Relaxed structures: FeScO3

One point defect at a time was put into FeScO3: O vacancy (next to 2 Fe); O vacancy (next to 2 Fe and 2 Sc); Sc vacancy. The perfect cell has 40 atoms. Its lattice was held, and the atoms relaxed.

A neutral O vacancy (next to 2 Fe) in FeScO3 (R32), 40-atom cell, spin-polarized, relaxed in PBEsol:
{"group": "C2", "cell": {"a": 11.08, "b": 10.25, "c": 7.547, "beta": 96.07}, "sites": [["Fe", "4c", 0.1056, 0.5017, 0.3935], ["Fe", "4c", 0.1058, 0.997, 0.3932], ["Fe", "4c", 0.1427, 0.2504, 0.1052], ["Fe", "4c", 0.156, 0.7445, 0.1151], ["O", "2a", 0, 0.3429, 0], ["O", "2b", 0, 0.1447, 0.5], ["O", "2b", 0, 0.647, 0.5], ["O", "4c", 0.0714, 0.9234, 0.652], ["O", "4c", 0.0735, 0.4269, 0.6466], ["O", "4c", 0.0776, 0.0742, 0.1539], ["O", "4c", 0.08, 0.5807, 0.159], ["O", "4c", 0.1696, 0.8265, 0.3414], ["O", "4c", 0.1697, 0.1826, 0.85], ["O", "4c", 0.1713, 0.3298, 0.3391], ["O", "4c", 0.1752, 0.6785, 0.8604], ["O", "4c", 0.247, 0.8985, 0.0037], ["O", "4c", 0.249, 0.0905, 0.4975], ["Sc", "4c", 0.1057, 0.4991, 0.8938], ["Sc", "4c", 0.1099, 0.0073, 0.8911], ["Sc", "4c", 0.1427, 0.2516, 0.5972], ["Sc", "4c", 0.1435, 0.7487, 0.6102]]}

A neutral O vacancy (next to 2 Fe and 2 Sc) in FeScO3 (R32), 40-atom cell, spin-polarized, relaxed in PBEsol:
39
Lattice="-5.1252 2.959 -4.6836 0 5.918 4.6836 5.1252 2.959 -4.6836" pbc="T T T"
Sc -0.034 5.918 -7.876
O 0.745 7.566 -7.019
Fe 2.573 4.421 -5.54
Fe -2.539 4.452 -5.54
Fe 0.015 8.927 -5.538
O -3.504 2.985 -4.684
O 1.606 2.974 -4.673
O -0.766 4.4 -4.688
O -0.991 7.448 -4.673
O 1.771 5.949 -4.649
Fe 0.036 5.929 -3.869
Sc -0.08 2.898 -3.307
Sc 2.592 7.401 -3.201
Sc -2.534 7.355 -3.148
O 1.037 1.538 -2.352
O 0.774 7.141 -2.38
O 1.046 10.353 -2.356
O -1.809 2.787 -2.338
O 3.276 2.83 -2.332
O -1.446 5.859 -2.303
O 3.616 5.919 -2.345
O -4.364 7.23 -2.328
O -1.808 9.05 -2.342
Sc -2.58 4.414 -1.483
Sc 0.022 8.831 -1.535
Sc 2.655 4.477 -1.376
Fe -0.027 5.892 -0.815
O -0.81 1.403 0
O 1.746 3.056 -0.01
O -0.912 4.4 -0.034
O -3.37 5.838 0
O 1.697 5.823 0.004
O -0.83 7.541 -0.01
O 4.292 7.486 0
Fe 0.009 2.941 0.856
Fe -2.613 7.409 0.854
Fe 2.539 7.384 0.857
O -1.799 6.097 2.335
Sc 0.017 5.948 3.192

A neutral Sc vacancy in FeScO3 (R32), 40-atom cell, spin-polarized, relaxed in PBEsol:
{"group": "R3", "cell": {"a": 10.25, "c": 14.051}, "sites": [["Fe", "3a", 0, 0, 0.3924], ["Fe", "3a", 0, 0, 0.6048], ["Fe", "9b", 0.1625, 0.82, 0.7276], ["Fe", "9b", 0.1649, 0.3362, 0.9324], ["O", "9b", 0.0001, 0.1475, 0.4967], ["O", "9b", 0.0008, 0.652, 0.4947], ["O", "9b", 0.0027, 0.831, 0.3289], ["O", "9b", 0.0077, 0.3405, 0.335], ["O", "9b", 0.015, 0.8301, 0.9963], ["O", "9b", 0.0229, 0.1806, 0.8423], ["O", "9b", 0.1604, 0.4577, 0.8413], ["O", "9b", 0.1677, 0.6761, 0.3327], ["Sc", "3a", 0, 0, 0.9186], ["Sc", "9b", 0.0029, 0.5023, 0.8916], ["Sc", "9b", 0.1638, 0.3421, 0.4397]]}
